Relaxed structures: CaZn2Al2

In CaZn2Al2, a fraction x of the Al atoms was replaced by Sn. Every composition used one cell of 10 atoms with 4 of these sites, and the atoms and the lattice relaxed.

CaZn2Al2 (I4/mmm), relaxed in r2SCAN (our DFT code):
{"group": "I4/mmm", "cell": {"a": 4.115, "c": 11.22}, "sites": [["Al", "4d", 0, 0.5, 0.25], ["Ca", "2a", 0, 0, 0], ["Zn", "4e", 0, 0, 0.3905]]}

CaZn2Al2 (started in I4/mmm), relaxed in SG4 (VASP):
{"group": "Fmmm", "cell": {"a": 5.767, "b": 5.768, "c": 11.282}, "sites": [["Al", "8f", 0.25, 0.25, 0.25], ["Ca", "4a", 0, 0, 0], ["Zn", "8i", 0, 0, 0.3917]]}

CaZn2Al2 (started in I4/mmm), relaxed in HSE06 (our DFT code):
{"group": "Fmmm", "cell": {"a": 5.815, "b": 5.819, "c": 11.531}, "sites": [["Al", "8f", 0.25, 0.25, 0.25], ["Ca", "4a", 0, 0, 0], ["Zn", "8i", 0, 0, 0.3917]]}

CaZn2Al2 (started in I4/mmm), relaxed in LDA (CP2K):
{"group": "Fmmm", "cell": {"a": 5.695, "b": 5.699, "c": 11.102}, "sites": [["Al", "8f", 0.25, 0.25, 0.25], ["Ca", "4a", 0, 0, 0], ["Zn", "8i", 0, 0, 0.3915]]}

Ca2Zn4Al3Sn (C222), relaxed in PBEsol (our DFT code) (doubtful: it relaxed to a cell whose proportions differ from the given one's by over 8%):
{"group": "C222", "cell": {"a": 5.808, "b": 11.523, "c": 5.806}, "sites": [["Al", "2a", 0, 0, 0], ["Al", "2b", 0, 0.5, 0], ["Al", "2c", 0, 0.5, 0.5], ["Ca", "4k", 0.25, 0.25, 0.7449], ["Sn", "2d", 0, 0, 0.5], ["Zn", "8l", 0.2381, 0.3546, 0.238]]}

Ca2Zn4Al3Sn (C222), relaxed in SG4 (VASP):
{"group": "C222", "cell": {"a": 5.806, "b": 11.568, "c": 5.804}, "sites": [["Al", "2a", 0, 0, 0], ["Al", "2b", 0, 0.5, 0], ["Al", "2c", 0, 0.5, 0.5], ["Ca", "4k", 0.25, 0.25, 0.7449], ["Sn", "2d", 0, 0, 0.5], ["Zn", "8l", 0.2383, 0.3547, 0.2383]]}

CaZn2AlSn (F222), relaxed in r2SCAN (our DFT code):
{"group": "F222", "cell": {"a": 5.987, "b": 5.994, "c": 11.568}, "sites": [["Al", "4c", 0.25, 0.25, 0.25], ["Ca", "4a", 0, 0, 0], ["Sn", "4d", 0.25, 0.25, 0.75], ["Zn", "8g", 0, 0, 0.3962]]}

CaZn2AlSn (F222), relaxed in PBEsol (our DFT code) (doubtful: it relaxed to a cell whose proportions differ from the given one's by over 8%):
{"group": "F222", "cell": {"a": 5.954, "b": 5.959, "c": 11.509}, "sites": [["Al", "4c", 0.25, 0.25, 0.25], ["Ca", "4a", 0, 0, 0], ["Sn", "4d", 0.25, 0.25, 0.75], ["Zn", "8g", 0, 0, 0.3965]]}

CaZn2AlSn (F222), relaxed in SG4 (VASP):
{"group": "F222", "cell": {"a": 5.949, "b": 5.954, "c": 11.545}, "sites": [["Al", "4c", 0.25, 0.25, 0.25], ["Ca", "4a", 0, 0, 0], ["Sn", "4d", 0.25, 0.25, 0.75], ["Zn", "8g", 0, 0, 0.3965]]}

CaZn2AlSn (started in F222), relaxed in HSE06 (our DFT code):
{"group": "I-4m2", "cell": {"a": 4.26, "c": 11.73}, "sites": [["Al", "2c", 0, 0.5, 0.25], ["Ca", "2a", 0, 0, 0], ["Sn", "2d", 0, 0.5, 0.75], ["Zn", "4e", 0, 0, 0.3962]]}

CaZn2AlSn (F222), relaxed in LDA (CP2K):
{"group": "F222", "cell": {"a": 5.871, "b": 5.878, "c": 11.395}, "sites": [["Al", "4c", 0.25, 0.25, 0.25], ["Ca", "4a", 0, 0, 0], ["Sn", "4d", 0.25, 0.25, 0.75], ["Zn", "8g", 0, 0, 0.3965]]}

Ca2Zn4AlSn3 (C222), relaxed in SG4 (VASP):
{"group": "C222", "cell": {"a": 6.135, "b": 11.477, "c": 6.131}, "sites": [["Al", "2a", 0, 0, 0], ["Ca", "4k", 0.25, 0.25, 0.7468], ["Sn", "2b", 0, 0.5, 0], ["Sn", "2c", 0, 0.5, 0.5], ["Sn", "2d", 0, 0, 0.5], ["Zn", "8l", 0.2355, 0.1465, 0.2367]]}

CaZn2Sn2 (Fmmm), relaxed in r2SCAN (our DFT code):
{"group": "Fmmm", "cell": {"a": 6.393, "b": 6.402, "c": 11.377}, "sites": [["Ca", "4a", 0, 0, 0], ["Sn", "8f", 0.25, 0.25, 0.25], ["Zn", "8i", 0, 0, 0.3959]]}

CaZn2Sn2 (Fmmm), relaxed in PBEsol (our DFT code) (doubtful: it relaxed to a cell whose proportions differ from the given one's by over 8%):
{"group": "Fmmm", "cell": {"a": 6.353, "b": 6.36, "c": 11.303}, "sites": [["Ca", "4a", 0, 0, 0], ["Sn", "8f", 0.25, 0.25, 0.25], ["Zn", "8i", 0, 0, 0.3958]]}

CaZn2Sn2 (Fmmm), relaxed in SG4 (VASP):
{"group": "Fmmm", "cell": {"a": 6.341, "b": 6.35, "c": 11.339}, "sites": [["Ca", "4a", 0, 0, 0], ["Sn", "8f", 0.25, 0.25, 0.25], ["Zn", "8i", 0, 0, 0.3958]]}
